Orthorhombic MoWPd4 from first principles

MoWPd4 was built from WPt2 (Immm) by making a 2 + 2 superlattice of W and Mo (001) planes, then replacing Pt by Pd.

How was it computed?
r2SCAN: meta-GGA DFT (VASP), gave the structure
PBEsol: plane-wave DFT (VASP), relaxed for itself
PET-OMat-S: machine-learned potential, relaxed for itself

Computing times, on virtual CPUs of a shared Intel Xeon server
Method | k-points | One run
r2SCAN (VASP) | 11×8×2 | not given
r2SCAN (GPAW) | 11×8×2 | 11 min on 8 CPUs
PBEsol (VASP) | 11×8×2 | not given
rSCAN (VASP) | 11×8×2 | not given
mBEEF (VASP) | 11×8×2 | not given
PET-OMat-S | n/a | under 1 s on 1 CPU
One run is the wall time to compute the 12-atom cell from scratch, at fixed geometry with those k-points, plus any analysis of its bands, orbitals and charges, which differs between methods.

The density of states is a broadened average over interpolated bands, and can be 20% or more from the value at the Fermi level itself.

Where are the atoms?
The crystal is orthorhombic (Pmmn). Its primitive cell in extended XYZ format, in Å:
12
Lattice="0 -2.755 0 -3.9404 0 0 0 0 -16.4507" pbc="T T T"
Mo 0 0 -16.446
Mo -1.97 -1.377 -12.343
W 0 0 -8.23
W -1.97 -1.377 -4.108
Pd 0 0 -13.696
Pd 0 0 -5.475
Pd -1.97 -1.377 -1.368
Pd -1.97 -1.377 -9.578
Pd -1.97 -1.377 -15.093
Pd -1.97 -1.377 -6.863
Pd 0 0 -2.76
Pd 0 0 -10.97

What does the calculation predict?
Property | r2SCAN | PBEsol | PET-OMat-S
Formation energy (eV/atom) | −0.065 | −0.130 | −0.100
Volume per atom (Å³) | 14.88 | 14.57 | 15.14
Bulk modulus (GPa) | n/a | n/a | 210
Density of states within 0.4 eV of E_F (states/eV per atom) | 0.59 | 0.60 | n/a

It has no band gap in r2SCAN, and the states at the Fermi level are mainly Pd d and Mo d.

What is known of its stability?
At 0 K, PET-OMat-S finds it unstable, with imaginary vibration in a supercell of 48 atoms (down to 101i cm⁻¹).